Computed properties of W5CB4 (R-3m)

W5CB4 was built from W5CN4 (R-3m; itself made from Ti5CN4 by substitution) by replacing N by B.

Method
We optimised the atoms and lattice with plane-wave PBE in VASP, keeping the symmetry. For comparison we relaxed it with the machine-learned potential PET-OMat-S.

Computing times, on virtual CPUs of a shared server
Method | k-points | One run
PBE (VASP) | 11×11×11 | 3.1 min on 6 CPUs
PET-OMat-S | n/a | under 1 s on 1 CPU
One run is the wall time to compute the 10-atom cell from scratch, at fixed geometry with those k-points, plus any analysis of its bands, orbitals and charges, which differs between methods.

The density of states is a broadened average over interpolated bands, and can be 20% or more from the value at the Fermi level itself. The formation energy's elemental references include diamond-cubic C.

Structure
data_W5CB4
_symmetry_space_group_name_H-M 'R-3m'
_symmetry_Int_Tables_number 166
_cell_length_a 3.153
_cell_length_b 3.153
_cell_length_c 38.528
_cell_angle_alpha 90
_cell_angle_beta 90
_cell_angle_gamma 120
loop_
_atom_site_label
_atom_site_fract_x
_atom_site_fract_y
_atom_site_fract_z
C1 0 0 0.5
B1 0 0 0.1005
B2 0 0 0.2997
W1 0 0 0.4003
W2 0 0 0
W3 0 0 0.1986

Properties
Property | Method and value
Formation energy (eV/atom) | PBE gives −0.055, PET-OMat-S gives −0.057
Volume per atom (Å³) | PBE gives 11.05, PET-OMat-S gives 11.01
Bulk modulus (GPa) | PET-OMat-S gives 290
Density of states at E_F (states/eV per atom) | PBE gives 0.47

It has no band gap in PBE, and the states at the Fermi level are mainly W d.

Stability
At 0 K, PET-OMat-S finds no imaginary vibration in a supercell of 40 atoms.